Sr4TiSnO8 (C2/m)

Sr4TiSnO8 was modelled from Sr2SnO4 (Cmce) by replacing 50% of the Sn by Ti in an ordered pattern.

Structure relaxed by r2SCAN in our DFT code. Also run on that structure: the hybrid HSE06 (VASP). Relaxed separately: PBEsol (VASP).

Computing times, on virtual CPUs of a shared AMD EPYC server
Method | k-points | One run
r2SCAN (our DFT code) | 5×5×5 | 78 s on 1 CPU
PBEsol (VASP) | 5×5×5 | not given
r2SCAN+D3(BJ)-ATM (our DFT code) | 5×5×5 | 38 s on 1 CPU
HSE06 (VASP) | 3×3×3 | not given
DD-r2SCANH (our DFT code) | 3×3×3 | 46 s on 2 CPUs
One run is the wall time to compute the 14-atom cell from scratch, at fixed geometry with those k-points, plus any analysis of its bands, orbitals and charges, which differs between methods. One run of DD-r2SCANH (our DFT code) leaves out the run for its permittivity.

A static permittivity above about 25 can be sensitive to the pseudopotential for Ti. Programs then differ by 10 to 40%, and two that agree can share an error.

The crystal is monoclinic (C2/m). Its primitive cell in extended XYZ format, in Å:
14
Lattice="2.806 -6.3041 -0.0001 2.806 6.3041 0.0001 0 0.0001 5.617" pbc="T T T"
O 1.436 -0.044 4.179
O 4.176 0.044 1.438
O 1.436 0.044 1.438
O 4.176 -0.044 4.179
O 2.806 1.994 2.873
O 2.806 -1.994 2.744
O 2.806 4.245 0.062
O 2.806 -4.245 5.555
Sr 2.806 1.83 5.594
Sr 2.806 -1.83 0.023
Sr 2.806 4.453 2.794
Sr 2.806 -4.452 2.823
Ti 2.806 0 2.808
Sn 0 0 0

Band gap (eV): r2SCAN gives 3.66, HSE06 gives 4.90, PBEsol gives 3.28
Formation energy (eV/atom): r2SCAN gives −2.993, PBEsol gives −2.839
Volume per atom (Å³): r2SCAN gives 14.19, PBEsol gives 14.11
Mean static permittivity: r2SCAN gives 24.8, PBEsol gives 25.9
Bulk modulus (GPa): PBEsol gives 128
Mean electronic permittivity: r2SCAN gives 4.01, PBEsol gives 4.39

In r2SCAN the gap is nearly direct; the valence edge is mainly O p; the conduction edge is mainly Ti d.

At 0 K, r2SCAN finds no imaginary vibration at the zone centre.